Relaxed structures: TaGe2

Films of TaGe2 with (0001) faces were cut to different thicknesses. Each has the bulk's composition, and bare surfaces. The in-plane lattice was held at the bulk's, and all atoms relaxed.

TaGe2 (P6222), relaxed in PBE (GPAW):
{"group": "P6_222", "cell": {"a": 5.005, "c": 6.803}, "sites": [["Ge", "6j", 0.1643, 0.3286, 0.5], ["Ta", "3d", 0, 0.5, "1/6"]]}

The (0001) surface of TaGe2 (P6222), 6.8 Å film, relaxed in PBE (GPAW):
9
Lattice="5.0051 0 0 -2.5026 4.3346 0 0 0 17.5352" pbc="T T F"
Ge 3.672 0.814 6.324
Ge -1.169 3.52 6.324
Ta 1.251 2.167 6.649
Ge 1.195 0.69 8.768
Ta -1.251 2.167 8.768
Ge 1.308 3.645 8.768
Ta 2.503 0 10.886
Ge -0.038 1.562 11.211
Ge 2.541 2.772 11.211

The (0001) surface of TaGe2 (P6222), 9.1 Å film, relaxed in PBE (GPAW):
12
Lattice="5.0051 0 0 -2.5026 4.3346 0 0 0 19.8028" pbc="T T F"
Ge 3.659 0.85 6.291
Ge -1.157 3.484 6.291
Ta 1.251 2.167 6.628
Ge 1.215 0.688 8.732
Ge 1.288 3.647 8.732
Ta -1.251 2.167 8.812
Ta 2.503 0 10.991
Ge -0.012 1.396 11.071
Ge 2.515 2.939 11.071
Ta 1.251 2.167 13.175
Ge 3.596 0.74 13.512
Ge -1.094 3.594 13.512

The (0001) surface of TaGe2 (P6222), 11.3 Å film, relaxed in PBE (GPAW):
15
Lattice="5.0051 0 0 -2.5026 4.3346 0 0 0 22.0704" pbc="T T F"
Ge 3.693 0.861 6.275
Ge -1.191 3.473 6.275
Ta 1.251 2.167 6.635
Ge 1.221 0.659 8.713
Ge 1.282 3.676 8.713
Ta -1.251 2.167 8.803
Ta 2.503 0 11.035
Ge 0 1.43 11.035
Ge 2.503 2.905 11.035
Ta 1.251 2.167 13.268
Ge 3.785 0.659 13.357
Ge -1.282 3.676 13.357
Ta -1.251 2.167 15.436
Ge 1.312 0.861 15.796
Ge 1.191 3.473 15.796

The (0001) surface of TaGe2 (P6222), 13.6 Å film, relaxed in PBE (GPAW):
18
Lattice="5.0051 0 0 -2.5026 4.3346 0 0 0 24.338" pbc="T T F"
Ge 3.702 0.858 6.264
Ge -1.199 3.476 6.264
Ta 1.251 2.167 6.629
Ge 1.223 0.65 8.702
Ge 1.279 3.684 8.702
Ta -1.251 2.167 8.803
Ta 2.503 0 11.032
Ge 0.021 1.425 11.022
Ge 2.482 2.909 11.022
Ge 3.761 0.695 13.316
Ta 1.251 2.167 13.306
Ge -1.258 3.64 13.316
Ta -1.251 2.167 15.535
Ge 1.175 0.734 15.636
Ge 1.328 3.6 15.636
Ta 2.503 0 17.709
Ge -0.092 1.558 18.074
Ge 2.594 2.777 18.074
